Relaxed structures: LaCrO3

In LaCrO3, one La atom in 8 was replaced by Sr, Ba or Pb. All runs used one cell of 40 atoms, in which the atoms and the lattice relaxed.

Sr substituting for La in LaCrO3 (R-3c), 1 in 8, spin-polarized, relaxed in r2SCAN (VASP):
{"group": "R3", "cell": {"a": 11.028, "c": 13.285}, "sites": [["Cr", "3a", 0, 0, 0.0005], ["Cr", "3a", 0, 0, 0.4996], ["Cr", "9b", 0.0007, 0.5002, 0.9997], ["Cr", "9b", 0.1669, 0.334, 0.8336], ["La", "3a", 0, 0, 0.75], ["La", "9b", 0.1654, 0.3333, 0.5833], ["La", "9b", 0.1666, 0.3334, 0.0833], ["O", "9b", 0, 0.7201, 0.25], ["O", "9b", 0.0547, 0.1658, 0.9159], ["O", "9b", 0.0554, 0.3887, 0.4167], ["O", "9b", 0.0556, 0.886, 0.4196], ["O", "9b", 0.1057, 0.4389, 0.9167], ["O", "9b", 0.1126, 0.6667, "5/12"], ["O", "9b", 0.1658, 0.0547, 0.5841], ["O", "9b", 0.1697, 0.114, 0.0804], ["Sr", "3a", 0, 0, 0.25]]}

Sr substituting for La in LaCrO3 (R-3c), 1 in 8, spin-polarized, relaxed in PBEsol (Quantum ESPRESSO):
{"group": "R3", "cell": {"a": 10.915, "c": 13.149}, "sites": [["Cr", "3a", 0, 0, 0.0004], ["Cr", "3a", 0, 0, 0.4996], ["Cr", "9b", 0.0008, 0.5003, 0.9997], ["Cr", "9b", 0.167, 0.3342, 0.8336], ["La", "3a", 0, 0, 0.75], ["La", "9b", 0, 0.5, 0.75], ["La", "9b", 0, 0.4987, 0.25], ["O", "9b", 0, 0.2754, 0.75], ["O", "9b", 0, 0.2295, 0.25], ["O", "9b", 0.0559, 0.6667, 0.9167], ["O", "9b", 0.0574, 0.166, 0.916], ["O", "9b", 0.0582, 0.8887, 0.4195], ["O", "9b", 0.1099, 0.6667, 0.4167], ["O", "9b", 0.1659, 0.0574, 0.584], ["O", "9b", 0.1695, 0.1113, 0.0805], ["Sr", "3a", 0, 0, 0.25]]}

Ba substituting for La in LaCrO3 (R-3c), 1 in 8, spin-polarized, relaxed in r2SCAN (VASP):
{"group": "R3", "cell": {"a": 11.049, "c": 13.344}, "sites": [["Ba", "3a", 0, 0, 0.25], ["Cr", "3a", 0, 0, 0.5008], ["Cr", "3a", 0, 0, 0.9992], ["Cr", "9b", 0.001, 0.5005, 0.4998], ["Cr", "9b", 0.1671, 0.3344, 0.3335], ["La", "3a", 0, 0, 0.75], ["La", "9b", 0, 0.5, 0.75], ["La", "9b", 0.1642, 0.3334, 0.5833], ["O", "9b", 0.0001, 0.7791, 0.7499], ["O", "9b", 0.0001, 0.7215, 0.2499], ["O", "9b", 0.0557, 0.1649, 0.9152], ["O", "9b", 0.057, 0.3903, 0.4167], ["O", "9b", 0.0575, 0.8855, 0.4219], ["O", "9b", 0.0968, 0.43, 0.9167], ["O", "9b", 0.1649, 0.0555, 0.5848], ["O", "9b", 0.1721, 0.1144, 0.0781]]}

Ba substituting for La in LaCrO3 (R-3c), 1 in 8, spin-polarized, relaxed in PBEsol (Quantum ESPRESSO):
{"group": "R3", "cell": {"a": 10.935, "c": 13.215}, "sites": [["Ba", "3a", 0, 0, 0.2501], ["Cr", "3a", 0, 0, 0.5009], ["Cr", "3a", 0, 0, 0.9991], ["Cr", "9b", 0.001, 0.5005, 0.4999], ["Cr", "9b", 0.1671, 0.3343, 0.3335], ["La", "3a", 0, 0, 0.75], ["La", "9b", 0.0002, 0.5001, 0.7503], ["La", "9b", 0.1641, 0.3334, 0.5834], ["O", "9b", 0.0001, 0.2396, 0.25], ["O", "9b", 0.0002, 0.7762, 0.7498], ["O", "9b", 0.0002, 0.7242, 0.2498], ["O", "9b", 0.0588, 0.165, 0.9153], ["O", "9b", 0.0601, 0.3933, 0.4168], ["O", "9b", 0.0603, 0.8883, 0.4219], ["O", "9b", 0.1651, 0.0586, 0.5847], ["O", "9b", 0.1721, 0.1113, 0.078]]}

Pb substituting for La in LaCrO3 (R-3c), 1 in 8, spin-polarized, relaxed in r2SCAN (VASP):
{"group": "R3", "cell": {"a": 11.04, "c": 13.3}, "sites": [["Cr", "3a", 0, 0, 0.0001], ["Cr", "3a", 0, 0, 0.4999], ["Cr", "9b", 0.0002, 0.5003, 0], ["Cr", "9b", 0.1665, 0.833, 0.8333], ["La", "3a", 0, 0, 0.75], ["La", "9b", 0.1651, 0.3334, 0.5833], ["La", "9b", 0.1666, 0.8332, 0.0832], ["O", "9b", 0.0524, 0.6667, 0.9167], ["O", "9b", 0.0549, 0.1658, 0.9157], ["O", "9b", 0.0553, 0.3886, 0.4167], ["O", "9b", 0.0564, 0.8848, 0.4215], ["O", "9b", 0.1047, 0.4379, 0.9168], ["O", "9b", 0.1131, 0.6667, 0.4167], ["O", "9b", 0.1658, 0.0548, 0.5844], ["O", "9b", 0.1716, 0.1153, 0.0785], ["Pb", "3a", 0, 0, 0.2499]]}

Pb substituting for La in LaCrO3 (R-3c), 1 in 8, spin-polarized, relaxed in PBEsol (Quantum ESPRESSO):
{"group": "R3", "cell": {"a": 10.931, "c": 13.166}, "sites": [["Cr", "3a", 0, 0, 0], ["Cr", "3a", 0, 0, 0.5], ["Cr", "9b", 0.0001, 0.5003, 0], ["Cr", "9b", 0.1665, 0.833, 0.8334], ["La", "3a", 0, 0, 0.75], ["La", "9b", 0, 0.4982, 0.25], ["La", "9b", 0.1665, 0.8332, 0.0833], ["O", "9b", 0, 0.7771, 0.75], ["O", "9b", 0, 0.2753, 0.75], ["O", "9b", 0, 0.2313, 0.25], ["O", "9b", 0.0546, 0.6667, 0.9167], ["O", "9b", 0.0574, 0.1657, 0.9157], ["O", "9b", 0.0589, 0.8874, 0.4213], ["O", "9b", 0.1658, 0.0575, 0.5842], ["O", "9b", 0.1715, 0.1126, 0.0787], ["Pb", "3a", 0, 0, 0.25]]}
